Crystal record: La2CuBiS5 (Ima2)

La2CuBiS5 was modelled from La2CuSbS5 (Ima2) by replacing Sb by Bi.

Method
We optimised the atoms and lattice with plane-wave HSE06 in our DFT code, keeping the symmetry. For comparison we relaxed it with r2SCAN (our DFT code) and the machine-learned potential PET-OMat-S.

Computing times, on virtual CPUs of a shared Intel Xeon server
Method | k-points | One run
HSE06 (our DFT code) | 2×2×2 | 4.1 min on 1 CPU
r2SCAN (our DFT code) | 4×4×4 | 5 min on 2 CPUs
r2SCAN+D4 (our DFT code) | 4×4×4 | 3.7 min on 2 CPUs
HISS (our DFT code) | 2×2×2 | 4.3 min on 2 CPUs
G0W0@PBE (VASP) | 2×2×2 | not given
PET-OMat-S | n/a | under 1 s on 1 CPU
One run is the wall time to compute the 18-atom cell from scratch, at fixed geometry with those k-points, plus any analysis of its bands, orbitals and charges, which differs between methods. Semilocal runs correct the energies, forces and stresses of HSE06 (our DFT code) and HISS (our DFT code) for a coarse k-mesh, and a single run's time leaves them out.

Spin-orbit coupling is left out of the properties listed below, though the crystal holds Bi. The formation energy's elemental references include the S8 molecule. The HSE06 k-mesh is coarse, which can put its gap about 0.05 eV off.

Properties
Property | Method and value
Band gap (eV) | HSE06 gives 2.26, r2SCAN gives 1.57
Formation energy (eV/atom) | HSE06 gives −1.492, r2SCAN gives −1.569, PET-OMat-S gives −1.322
Volume per atom (Å³) | HSE06 gives 21.79, r2SCAN gives 21.94, PET-OMat-S gives 22.00
Harmonic-mean electron mass (m_e) | r2SCAN gives 0.619

In HSE06 the gap is indirect.

Experiment
A sample of this composition has been made, with a cell that fits Pnma (Kussainova et al., 2016).

Stability
At 0 K, HSE06 finds it unstable, with imaginary vibration at the zone centre (down to 52i cm⁻¹).

Structure
The crystal is orthorhombic (Ima2). Its primitive cell in fractional coordinates:
a, b, c = 8.594, 8.594, 8.594 Å; α, β, γ = 78.29°, 127.33°, 126.63°
S 0.9883 0.746 0.7423
S 0.0037 0.246 0.2577
S 0.5085 0.2668 0.4446
S 0.8221 0.0638 0.5554
S 0.5085 0.5638 0.7417
S 0.8221 0.7668 0.2583
S 0.1487 0.4329 0.9284
S 0.5046 0.2203 0.0716
S 0.1487 0.7203 0.2158
S 0.5046 0.9329 0.7842
Cu 0.4646 0.4646 0
Cu 0.4646 0.9646 0.5
Bi 0.1238 0.0439 0.5799
Bi 0.464 0.5439 0.4201
La 0.9958 0.9958 0
La 0.9958 0.4958 0.5
La 0.48 0.8721 0.1079
La 0.7642 0.3721 0.8921